Relaxed structures: CsMg2Zn2As3

In CsMg2Zn2As3, every Zn atom was replaced by Cd or Hg. Each began in the structure of CsMg2Zn2As3, and the atoms and the lattice relaxed within its symmetry.

CsMg2Zn2As3 (Pmmm), relaxed in PBEsol+D3(BJ) (SIESTA):
{"group": "Pmmm", "cell": {"a": 4.151, "b": 4.263, "c": 10.243}, "sites": [["As", "1c", 0, 0, 0.5], ["As", "2t", 0.5, 0.5, 0.2001], ["Cs", "1a", 0, 0, 0], ["Mg", "2s", 0.5, 0, 0.3405], ["Zn", "2r", 0, 0.5, 0.3358]]}

CsMg2Cd2As3 (Pmmm), relaxed in PBEsol+D3(BJ) (SIESTA):
{"group": "Pmmm", "cell": {"a": 4.364, "b": 4.384, "c": 10.316}, "sites": [["As", "1c", 0, 0, 0.5], ["As", "2t", 0.5, 0.5, 0.1906], ["Cd", "2r", 0, 0.5, 0.334], ["Cs", "1a", 0, 0, 0], ["Mg", "2s", 0.5, 0, 0.3356]]}

CsMg2Hg2As3 (Pmmm), unstable to distortion according to a learned potential, relaxed in PBEsol+D3(BJ) (SIESTA):
{"group": "Pmmm", "cell": {"a": 4.308, "b": 4.357, "c": 10.343}, "sites": [["As", "1c", 0, 0, 0.5], ["As", "2t", 0.5, 0.5, 0.1821], ["Cs", "1a", 0, 0, 0], ["Hg", "2s", 0.5, 0, 0.3247], ["Mg", "2r", 0, 0.5, 0.3368]]}

CsMg2Cd2As3 (Pmmm), held on the lattice of CsMg2Zn2As3, relaxed in PBEsol+D3(BJ) (SIESTA):
{"group": "Pmmm", "cell": {"a": 4.151, "b": 4.263, "c": 10.243}, "sites": [["As", "1c", 0, 0, 0.5], ["As", "2t", 0.5, 0.5, 0.182], ["Cd", "2r", 0, 0.5, 0.3332], ["Cs", "1a", 0, 0, 0], ["Mg", "2s", 0.5, 0, 0.3318]]}
